Relaxed structures: Mg2Zn5O7

In Mg2Zn5O7, one Zn atom in 15 (site 1 of 3) was replaced by Al or Ag. All runs used one cell of 42 atoms, in which the atoms and the lattice relaxed.

Mg2Zn5O7 (C2/m), relaxed in r2SCAN+D3(BJ):
{"group": "C2/m", "cell": {"a": 9.929, "b": 2.994, "c": 8.976, "beta": 95.77}, "sites": [["Mg", "4i", 0.1412, 0, 0.5714], ["O", "2d", 0, 0.5, 0.5], ["O", "4i", 0.0709, 0, 0.7835], ["O", "4i", 0.1432, 0.5, 0.0718], ["O", "4i", 0.2178, 0, 0.3613], ["Zn", "2a", 0, 0, 0], ["Zn", "4i", 0.0742, 0.5, 0.2865], ["Zn", "4i", 0.2135, 0.5, 0.856]]}

Mg2Zn5O7 (C2/m), relaxed in HSEsol:
{"group": "C2/m", "cell": {"a": 9.889, "b": 2.982, "c": 8.937, "beta": 95.78}, "sites": [["Mg", "4i", 0.1414, 0, 0.5715], ["O", "2d", 0, 0.5, 0.5], ["O", "4i", 0.0709, 0, 0.7839], ["O", "4i", 0.1432, 0.5, 0.0718], ["O", "4i", 0.2173, 0, 0.3607], ["Zn", "2a", 0, 0, 0], ["Zn", "4i", 0.0739, 0.5, 0.2864], ["Zn", "4i", 0.2136, 0.5, 0.8561]]}

Mg2Zn5O7 (C2/m), relaxed in HSE06:
{"group": "C2/m", "cell": {"a": 9.979, "b": 3.009, "c": 9.023, "beta": 95.77}, "sites": [["Mg", "4i", 0.1414, 0, 0.5713], ["O", "2d", 0, 0.5, 0.5], ["O", "4i", 0.0711, 0, 0.7833], ["O", "4i", 0.1431, 0.5, 0.0719], ["O", "4i", 0.2176, 0, 0.3613], ["Zn", "2a", 0, 0, 0], ["Zn", "4i", 0.0739, 0.5, 0.2868], ["Zn", "4i", 0.2135, 0.5, 0.8558]]}

Al substituting for Zn (site 1 of 3) in Mg2Zn5O7 (C2/m), 1 in 15, relaxed in r2SCAN:
{"group": "C2/m", "cell": {"a": 10.003, "b": 9.053, "c": 8.998, "beta": 95.55}, "sites": [["Al", "2a", 0, 0, 0], ["Mg", "4i", 0.1405, 0, 0.5729], ["Mg", "8j", 0.1414, 0.3339, 0.571], ["O", "2d", 0, 0.5, 0.5], ["O", "4h", 0, 0.1656, 0.5], ["O", "4i", 0.0643, 0, 0.7973], ["O", "4i", 0.1442, 0.5, 0.0736], ["O", "4i", 0.2179, 0, 0.3636], ["O", "8j", 0.0732, 0.3324, 0.7838], ["O", "8j", 0.1311, 0.1523, 0.0643], ["O", "8j", 0.2192, 0.3332, 0.3597], ["Zn", "4g", 0, 0.3346, 0], ["Zn", "4i", 0.0729, 0.5, 0.2858], ["Zn", "4i", 0.2127, 0.5, 0.8549], ["Zn", "8j", 0.0755, 0.1674, 0.2869], ["Zn", "8j", 0.2133, 0.1667, 0.8557]]}

Al substituting for Zn (site 1 of 3) in Mg2Zn5O7 (C2/m), 1 in 15, relaxed in PBEsol:
{"group": "C2/m", "cell": {"a": 10.009, "b": 9.061, "c": 8.991, "beta": 95.52}, "sites": [["Al", "2a", 0, 0, 0], ["Mg", "4i", 0.1399, 0, 0.5737], ["Mg", "8j", 0.1409, 0.3339, 0.5714], ["O", "2d", 0, 0.5, 0.5], ["O", "4h", 0, 0.1658, 0.5], ["O", "4i", 0.0637, 0, 0.7976], ["O", "4i", 0.1446, 0.5, 0.0733], ["O", "4i", 0.218, 0, 0.363], ["O", "8j", 0.0727, 0.3323, 0.7853], ["O", "8j", 0.1319, 0.1527, 0.064], ["O", "8j", 0.2193, 0.3333, 0.3588], ["Zn", "4g", 0, 0.3347, 0], ["Zn", "4i", 0.0735, 0.5, 0.2858], ["Zn", "4i", 0.2126, 0.5, 0.8548], ["Zn", "8j", 0.0761, 0.1675, 0.2869], ["Zn", "8j", 0.2133, 0.1668, 0.8559]]}

Al substituting for Zn (site 1 of 3) in Mg2Zn5O7 (C2/m), 1 in 15, relaxed in r2SCAN+D3(BJ):
{"group": "C2/m", "cell": {"a": 9.962, "b": 9.015, "c": 8.963, "beta": 95.57}, "sites": [["Al", "2a", 0, 0, 0], ["Mg", "4i", 0.1404, 0, 0.5733], ["Mg", "8j", 0.1413, 0.3339, 0.5709], ["O", "2d", 0, 0.5, 0.5], ["O", "4h", 0, 0.1656, 0.5], ["O", "4i", 0.0644, 0, 0.7972], ["O", "4i", 0.1442, 0.5, 0.0735], ["O", "4i", 0.2179, 0, 0.3637], ["O", "8j", 0.0731, 0.3324, 0.7837], ["O", "8j", 0.1314, 0.1525, 0.0644], ["O", "8j", 0.2192, 0.3333, 0.3598], ["Zn", "4g", 0, 0.3347, 0], ["Zn", "4i", 0.073, 0.5, 0.286], ["Zn", "4i", 0.2127, 0.5, 0.8547], ["Zn", "8j", 0.0755, 0.1674, 0.2871], ["Zn", "8j", 0.2137, 0.1671, 0.8559]]}

Ag substituting for Zn (site 1 of 3) in Mg2Zn5O7 (C2/m), 1 in 15, spin-polarized, relaxed in r2SCAN:
{"group": "C2/m", "cell": {"a": 9.98, "b": 8.998, "c": 9.179, "beta": 96.68}, "sites": [["Ag", "2a", 0, 0, 0], ["Mg", "4i", 0.1431, 0, 0.5648], ["Mg", "8j", 0.141, 0.3328, 0.5716], ["O", "2d", 0, 0.5, 0.5], ["O", "4h", 0, 0.1683, 0.5], ["O", "4i", 0.0792, 0, 0.7643], ["O", "4i", 0.1436, 0.5, 0.0715], ["O", "4i", 0.2171, 0, 0.3591], ["O", "8j", 0.0712, 0.3332, 0.7837], ["O", "8j", 0.1485, 0.1743, 0.0767], ["O", "8j", 0.2148, 0.3328, 0.3641], ["Zn", "4g", 0, 0.3346, 0], ["Zn", "4i", 0.0748, 0.5, 0.2886], ["Zn", "4i", 0.2123, 0.5, 0.8558], ["Zn", "8j", 0.0723, 0.1665, 0.2888], ["Zn", "8j", 0.2123, 0.164, 0.8512]]}

Ag substituting for Zn (site 1 of 3) in Mg2Zn5O7 (C2/m), 1 in 15, spin-polarized, relaxed in PBEsol:
{"group": "C2/m", "cell": {"a": 9.98, "b": 9.001, "c": 9.169, "beta": 96.67}, "sites": [["Ag", "2a", 0, 0, 0], ["Mg", "4i", 0.143, 0, 0.5646], ["Mg", "8j", 0.1406, 0.3327, 0.5722], ["O", "2d", 0, 0.5, 0.5], ["O", "4h", 0, 0.1682, 0.5], ["O", "4i", 0.079, 0, 0.7647], ["O", "4i", 0.1437, 0.5, 0.0714], ["O", "4i", 0.2172, 0, 0.3584], ["O", "8j", 0.0708, 0.3332, 0.7845], ["O", "8j", 0.1491, 0.1747, 0.0768], ["O", "8j", 0.2147, 0.3328, 0.3638], ["Zn", "4g", 0, 0.3344, 0], ["Zn", "4i", 0.0754, 0.5, 0.2883], ["Zn", "4i", 0.2124, 0.5, 0.8563], ["Zn", "8j", 0.0729, 0.1665, 0.2882], ["Zn", "8j", 0.2118, 0.1637, 0.8518]]}

Ag substituting for Zn (site 1 of 3) in Mg2Zn5O7 (C2/m), 1 in 15, spin-polarized, relaxed in r2SCAN+D3(BJ):
{"group": "C2/m", "cell": {"a": 9.941, "b": 8.966, "c": 9.131, "beta": 96.6}, "sites": [["Ag", "2a", 0, 0, 0], ["Mg", "4i", 0.1431, 0, 0.5645], ["Mg", "8j", 0.1409, 0.3328, 0.5717], ["O", "2d", 0, 0.5, 0.5], ["O", "4h", 0, 0.1683, 0.5], ["O", "4i", 0.0789, 0, 0.7641], ["O", "4i", 0.1437, 0.5, 0.0716], ["O", "4i", 0.2174, 0, 0.359], ["O", "8j", 0.071, 0.3332, 0.7838], ["O", "8j", 0.1487, 0.1743, 0.0765], ["O", "8j", 0.215, 0.3328, 0.3642], ["Zn", "4g", 0, 0.3347, 0], ["Zn", "4i", 0.0749, 0.5, 0.2886], ["Zn", "4i", 0.2122, 0.5, 0.8557], ["Zn", "8j", 0.0725, 0.1664, 0.2887], ["Zn", "8j", 0.2121, 0.1639, 0.8514]]}

Ag substituting for Zn (site 1 of 3) in Mg2Zn5O7 (C2/m), 1 in 15, spin-polarized, relaxed in HSEsol:
{"group": "C2/m", "cell": {"a": 9.9, "b": 8.928, "c": 9.094, "beta": 96.64}, "sites": [["Ag", "2a", 0, 0, 0], ["Mg", "4i", 0.1433, 0, 0.565], ["Mg", "8j", 0.1411, 0.3328, 0.5718], ["O", "2d", 0, 0.5, 0.5], ["O", "4h", 0, 0.1686, 0.5], ["O", "4i", 0.0784, 0, 0.7642], ["O", "4i", 0.1437, 0.5, 0.0719], ["O", "4i", 0.217, 0, 0.3587], ["O", "8j", 0.0713, 0.3332, 0.7845], ["O", "8j", 0.1468, 0.1718, 0.0748], ["O", "8j", 0.2144, 0.3325, 0.3631], ["Zn", "4g", 0, 0.335, 0], ["Zn", "4i", 0.0744, 0.5, 0.2885], ["Zn", "4i", 0.2123, 0.5, 0.8558], ["Zn", "8j", 0.0718, 0.1663, 0.2889], ["Zn", "8j", 0.2127, 0.1642, 0.8513]]}

Ag substituting for Zn (site 1 of 3) in Mg2Zn5O7 (C2/m), 1 in 15, spin-polarized, relaxed in HSE06:
{"group": "C2/m", "cell": {"a": 9.987, "b": 9.003, "c": 9.192, "beta": 96.71}, "sites": [["Ag", "2a", 0, 0, 0], ["Mg", "4i", 0.1432, 0, 0.5651], ["Mg", "8j", 0.1412, 0.3329, 0.5714], ["O", "2d", 0, 0.5, 0.5], ["O", "4h", 0, 0.1687, 0.5], ["O", "4i", 0.0789, 0, 0.7637], ["O", "4i", 0.1435, 0.5, 0.0719], ["O", "4i", 0.2171, 0, 0.3597], ["O", "8j", 0.0718, 0.3332, 0.7836], ["O", "8j", 0.1465, 0.1719, 0.0752], ["O", "8j", 0.2146, 0.3325, 0.3638], ["Zn", "4g", 0, 0.3349, 0], ["Zn", "4i", 0.0742, 0.5, 0.289], ["Zn", "4i", 0.2123, 0.5, 0.8553], ["Zn", "8j", 0.0718, 0.1663, 0.2895], ["Zn", "8j", 0.2128, 0.1642, 0.8507]]}
